Relaxed structures: ZrGeO4

In ZrGeO4, a fraction x of the Zr atoms was replaced by Hf. Every composition used one cell of 12 atoms with 2 of these sites, and the atoms and the lattice relaxed.

HfZrGe2O8 (Cm), relaxed in PBEsol:
{"group": "Cm", "cell": {"a": 12.026, "b": 3.863, "c": 7.148, "beta": 111.56}, "sites": [["Ge", "2a", 0.1509, 0, 0.4505], ["Ge", "2a", 0.3478, 0.5, 0.548], ["Hf", "2a", 0.3726, 0.5, 0.0668], ["O", "2a", 0.0644, 0, 0.1867], ["O", "2a", 0.1012, 0, 0.6493], ["O", "2a", 0.1821, 0.5, 0.9976], ["O", "2a", 0.1845, 0.5, 0.4666], ["O", "2a", 0.3138, 0, 0.531], ["O", "2a", 0.321, 0, 0.0049], ["O", "2a", 0.4, 0.5, 0.3523], ["O", "2a", 0.4334, 0.5, 0.8124], ["Zr", "2a", 0.1281, 0, 0.9338]]}
